Crystal record: Y2AlInN4 (I-4m2)

Y2AlInN4 was derived from Y2ScInN4 (I-4m2; itself made from ScN by substitution) by replacing Sc by Al.

The geometry is from PBE (VASP, 520 eV cutoff) under symmetry constraints. Single-point runs followed with the hybrid HSEsol (VASP). Values from the machine-learned potential PET-MAD-S 1.6 and MS2 (VASP) follow a separate relaxation.

Computing times, on virtual CPUs of a shared server
Method | k-points | One run
PBE (VASP) | 7×7×7 | 2.2 min on 1 CPU
MS2 (VASP) | 7×7×7 | 3.2 min on 2 CPUs
HSEsol (VASP) | 4×4×4 | 13 min on 4 CPUs
PET-MAD-S 1.6 | n/a | under 1 s on 1 CPU
One run is the wall time to compute the 8-atom cell from scratch, at fixed geometry with those k-points, plus any analysis of its bands, orbitals and charges, which differs between methods.

A machine-learned potential finds that this structure, once disturbed, distorts and gains at least 56 meV per atom.

Tetragonal, I-4m2 (No. 119), with a = 4.816 Å, c = 8.988 Å
N 4e (0, 0, 0.276), 4f (1/2, 0, 0.003)
Al 2b (0, 0, 1/2)
Y 2a (0, 0, 0), 2c (0, 1/2, 1/4)
In 2d (1/2, 0, 1/4)

Y has 6 N at 2.28 to 2.48 Å; Al has 6 N at 2.02 to 2.41 Å; In has 6 N at 2.22 to 2.42 Å.

Band gap (eV): PBE gives 1.63, HSEsol gives 2.56, MS2 gives 1.75
Formation energy (eV/atom): PBE gives −0.920, PET-MAD-S 1.6 gives −1.179, MS2 gives −1.047
Volume per atom (Å³): PBE gives 13.03, PET-MAD-S 1.6 gives 12.77, MS2 gives 12.74
Harmonic-mean hole mass (m_e): PBE gives 0.85, MS2 gives 0.79
Mean electronic permittivity: PBE gives 8.47
Highest TO phonon at Γ (cm⁻¹): PBE gives 578, PET-MAD-S 1.6 gives 608

In PBE the gap is indirect; the valence edge is mainly N p; the conduction edge is mainly Y d.

At 0 K, PBE finds it unstable, with imaginary vibration at the zone centre (down to 283i cm⁻¹).